Relaxed structures: SrCuGe

Films of SrCuGe were cut with (100) or (110) faces. Each has the bulk's composition, and bare surfaces. Indices refer to the conventional cell of the ordered crystal (I41md). The in-plane lattice was held at the bulk's, and all atoms relaxed.

SrCuGe (I41md), relaxed in r2SCAN+D3(BJ)-ATM:
{"group": "I4_1md", "cell": {"a": 4.315, "c": 14.539}, "sites": [["Cu", "4a", 0, 0, 0.335], ["Ge", "4a", 0, 0, 0.1669], ["Sr", "4a", 0, 0, 0.7496]]}

The (100) surface of SrCuGe (I41md), 8.6 Å film, relaxed in r2SCAN:
24
Lattice="4.3395 0 0 0 14.5924 0 0 0 19.4388" pbc="T T F"
Ge 2.17 1.435 6.444
Sr 2.17 6.916 6.394
Cu 0 2.264 6.544
Sr 0 11.285 6.569
Ge 0 4.578 6.669
Cu 2.17 13.724 6.827
Ge 0 8.49 8.163
Cu 2.17 9.698 8.242
Cu 0 5.993 8.599
Ge 2.17 12.187 8.626
Sr 0 0.086 8.89
Sr 2.17 3.514 8.891
Sr 2.17 7.383 10.549
Sr 0 10.811 10.548
Ge 0 4.891 10.813
Cu 2.17 13.289 10.84
Cu 0 2.402 11.197
Ge 2.17 1.194 11.276
Cu 0 6.428 12.611
Ge 2.17 11.874 12.77
Sr 2.17 3.989 12.87
Cu 2.17 9.56 12.895
Ge 0 8.731 12.995
Sr 0 14.212 13.045

The (100) surface of SrCuGe (I41md), 8.6 Å film, relaxed in PBEsol:
24
Lattice="4.2926 0 0 0 14.4807 0 0 0 19.4388" pbc="T T F"
Sr 2.146 6.887 6.446
Ge 2.146 1.41 6.458
Cu 0 2.252 6.575
Sr 0 11.194 6.605
Ge 0 4.557 6.676
Cu 2.146 13.592 6.84
Ge 0 8.431 8.207
Cu 2.146 9.625 8.277
Cu 0 5.961 8.611
Ge 2.146 12.081 8.659
Sr 0 0.081 8.875
Sr 2.146 3.485 8.87
Sr 2.146 7.322 10.564
Sr 0 10.726 10.569
Ge 0 4.841 10.78
Cu 2.146 13.201 10.828
Ge 2.146 1.191 11.232
Cu 0 2.385 11.162
Cu 0 6.352 12.599
Sr 2.146 3.953 12.834
Ge 2.146 11.797 12.763
Cu 2.146 9.492 12.864
Ge 0 8.651 12.981
Sr 0 14.127 12.993

The (110) surface of SrCuGe (I41md), 12.1 Å film, relaxed in r2SCAN:
24
Lattice="7.9152 -0.009 0 -2.3727 5.6598 0 0 0 23.6235" pbc="T T F"
Ge 5.105 0.374 6.528
Sr 2.856 2.798 6.453
Cu 0.521 5.355 6.689
Sr 6.694 2.833 7.931
Ge 1.057 0.485 7.974
Cu 4.41 5.144 7.957
Cu 1.589 2.363 9.472
Ge 3.898 3.263 9.498
Sr 1.596 5.634 9.582
Cu 5.571 2.327 11.049
Ge -0.101 3.297 11.011
Sr 5.518 5.648 11.066
Ge 5.043 0.462 12.613
Sr 2.747 2.823 12.558
Cu 0.427 5.162 12.575
Sr -1.175 2.808 14.041
Ge 1.127 0.438 14.126
Cu 4.361 5.188 14.151
Ge 3.829 3.31 15.649
Sr 3.923 0.008 15.693
Cu 1.639 2.319 15.666
Cu 5.665 2.521 16.934
Ge -0.039 3.209 17.096
Sr -2.288 5.632 17.17

The (110) surface of SrCuGe (I41md), 12.1 Å film, relaxed in PBEsol:
24
Lattice="7.8508 -0.0001 0 -2.347 5.5986 0 0 0 23.6235" pbc="T T F"
Sr 2.818 2.787 6.514
Ge 5.071 0.416 6.587
Cu 0.53 5.287 6.742
Ge 1.047 0.476 8.023
Sr 6.648 2.818 7.975
Cu 4.376 5.099 8.01
Cu 1.582 2.34 9.494
Ge 3.871 3.226 9.517
Sr 1.586 5.571 9.606
Ge -0.092 3.252 11.022
Cu 5.531 2.299 11.055
Sr 5.481 5.584 11.076
Sr 2.729 2.785 12.548
Ge 5.007 0.453 12.601
Cu 0.432 5.098 12.569
Sr 6.685 2.772 14.017
Ge 1.119 0.427 14.106
Cu 4.334 5.14 14.129
Sr 3.896 0.019 15.648
Cu 1.624 2.299 15.614
Ge 3.798 3.275 15.6
Cu 5.629 2.488 16.881
Ge -0.028 3.215 17.036
Sr -2.281 5.586 17.109

The (110) surface of SrCuGe (I41md), 12.1 Å film, relaxed in r2SCAN+D3(BJ)-ATM:
24
Lattice="7.8842 -0.0037 0 -2.3595 5.6285 0 0 0 23.6235" pbc="T T F"
Ge 5.088 0.384 6.54
Sr 2.844 2.786 6.462
Cu 0.523 5.319 6.707
Sr 6.671 2.824 7.943
Ge 1.054 0.481 7.993
Cu 4.394 5.121 7.976
Cu 1.586 2.351 9.484
Ge 3.884 3.249 9.507
Sr 1.594 5.606 9.591
Ge -0.097 3.278 11.016
Cu 5.551 2.319 11.052
Sr 5.5 5.622 11.07
Ge 5.024 0.462 12.608
Sr 2.738 2.809 12.554
Cu 0.429 5.135 12.572
Sr -1.169 2.794 14.032
Ge 1.122 0.437 14.116
Cu 4.348 5.164 14.14
Cu 1.631 2.308 15.648
Ge 3.816 3.294 15.63
Sr 3.909 0.012 15.68
Cu 5.645 2.503 16.916
Ge -0.034 3.2 17.084
Sr -2.278 5.602 17.161
